Relaxed structures: LiAgS

In LiAgS, every S atom was replaced by Se or Te. Each began in the structure of LiAgS, and the atoms and the lattice relaxed within its symmetry.

LiAgS (Cmme), relaxed in rSCAN (VASP):
{"group": "Cmme", "cell": {"a": 5.952, "b": 6.319, "c": 6.048}, "sites": [["Ag", "4f", 0.25, 0.25, 0.5], ["Li", "4a", 0.25, 0, 0], ["S", "4g", 0, 0.25, 0.8094]]}

LiAgSe (Cmme), relaxed in rSCAN (VASP):
{"group": "Cmme", "cell": {"a": 6.141, "b": 6.587, "c": 6.416}, "sites": [["Ag", "4f", 0.25, 0.25, 0.5], ["Li", "4a", 0.25, 0, 0], ["Se", "4g", 0, 0.25, 0.8075]]}

LiAgTe (Cmme), relaxed in PBEsol (Quantum ESPRESSO):
{"group": "Cmme", "cell": {"a": 6.249, "b": 7.317, "c": 6.926}, "sites": [["Ag", "4f", 0.25, 0.25, 0.5], ["Li", "4a", 0.25, 0, 0], ["Te", "4g", 0, 0.25, 0.8066]]}

LiAgTe (Cmme), relaxed in rSCAN (VASP):
{"group": "Cmme", "cell": {"a": 6.419, "b": 7.221, "c": 7.016}, "sites": [["Ag", "4f", 0.25, 0.25, 0.5], ["Li", "4a", 0.25, 0, 0], ["Te", "4g", 0, 0.25, 0.8008]]}

LiAgSe (Cmme), held on the lattice of LiAgS, relaxed in rSCAN (VASP):
{"group": "Cmme", "cell": {"a": 5.952, "b": 6.32, "c": 6.048}, "sites": [["Ag", "4f", 0.25, 0.25, 0.5], ["Li", "4a", 0.25, 0, 0], ["Se", "4g", 0, 0.25, 0.82]]}
